BaAgSi3 (I4mm)

BaAgSi3 was derived from BaPdSi3 (I4mm) by replacing Pd by Ag.

We optimised the atoms and lattice with plane-wave r2SCAN in our DFT code, keeping the symmetry. For comparison we relaxed it with PBEsol (our DFT code).

Computing times, on virtual CPUs of a shared AMD EPYC server
Method | k-points | One run
r2SCAN (our DFT code) | 9×9×9 | 60 s on 1 CPU
PBEsol (our DFT code) | 9×9×9 | 38 s on 1 CPU
OFR2 (VASP) | 9×9×9 | not given
HISS+SOC (our DFT code) | 7×7×7 | 3.5 min on 8 CPUs
One run is the wall time to compute the 5-atom cell from scratch, at fixed geometry with those k-points, plus any analysis of its bands, orbitals and charges, which differs between methods.

The plasma energy is the unscreened one, from the bands' slopes on the Fermi surface, which was sampled on a fine grid of its own, and not on the k-mesh. It is not the plasmon's energy, which is shifted by transitions between bands. Among metals that have been measured, Drude fits to optical data mostly come within 10% of such values for simple and noble metals. They are up to about 40% lower for transition metals and their compounds, and lower still for strongly correlated ones. The mean over directions is a root mean square, and can be far from the value in any one direction: here the values in the basal plane and along c differ by a factor of up to 2.6. The resistivity is only the part that phonons cause in a perfect, ordered crystal, by the Boltzmann equation with harmonic phonons and no thermal expansion. In tests, half of 74 compounds measured 1.1 to 2 times r2SCAN's value, or 1.2 to 2.1 times PBEsol's, in part from their defects. A quarter measured more, carbides often several times as much, and a few about a third less than was computed. The mean over directions is the inverse of the mean conductivity, and is near a polycrystal's value.

The crystal is tetragonal, I4mm (No. 107), with a = 4.491 Å, c = 10.408 Å. Its sites are Si 2a (0, 0, 0.3783), 4b (0, 1/2, 0.2597); Ag 2a (0, 0, 0.6374); Ba 2a (0, 0, 0.0042).

At 0 K, r2SCAN finds no imaginary vibration in a supercell of 135 atoms.

Property | r2SCAN | PBEsol
Formation energy (eV/atom) | −0.199 | −0.300
Volume per atom (Å³) | 20.99 | 20.21
Resistivity from phonons at 300 K (mean over directions), in μΩ cm | 21.9 | 17.3
Drude plasma energy (mean over directions), in eV | 5.00 | 4.99

It has no band gap in r2SCAN. It has none in HISS+SOC either.